Crystal record: BaSrNbTiO6 (P4mm)

This crystal was derived from Sr2HfZrO6 (P4/mmm; itself made from SrHfO3 by substitution) by replacing Zr by Ti, then replacing Hf by Nb, then making a 1 + 1 superlattice of Sr and Ba (001) planes (on the ordered crystal's own axes).

Structure relaxed by PBEsol in the program VASP. Relaxed separately: the machine-learned potential SevenNet-0.

Computing times, on virtual CPUs of a shared server
Method | k-points | One run
PBEsol (VASP) | 8×8×4 | not given
r2SCAN (Quantum ESPRESSO) | 8×8×4 | 8.6 min on 6 CPUs
SevenNet-0 | n/a | under 1 s on 1 CPU
One run is the wall time to compute the 10-atom cell from scratch, at fixed geometry with those k-points, plus any analysis of its bands, orbitals and charges, which differs between methods.

The density of states is a broadened average over interpolated bands, and can be 20% or more from the value at the Fermi level itself.

The crystal is tetragonal (P4mm). Its primitive cell in POSCAR format:
BaSrNbTiO6
1.0
4.0013 0 0
0 4.0013 0
0 0 7.9886
O Ba Sr Ti Nb
6 1 1 1 1
Direct
0 0 0.7493
0 0.5 0.0063
0.5 0 0.0063
0 0 0.2509
0 0.5 0.4915
0.5 0 0.4915
0.5 0.5 0.7399
0.5 0.5 0.2654
0 0 0.4952
0 0 0.0037

Property | Method and value
Formation energy (eV/atom) | PBEsol gives −3.131, SevenNet-0 gives −2.980
Volume per atom (Å³) | PBEsol gives 12.79, SevenNet-0 gives 13.41
Bulk modulus (GPa) | SevenNet-0 gives 159
Density of states within 0.4 eV of E_F (states/eV per atom) | PBEsol gives 0.20

It has no band gap in PBEsol, and the states at the Fermi level are mainly Ti d and Nb d.

At 0 K, SevenNet-0 finds no imaginary vibration in a supercell of 40 atoms.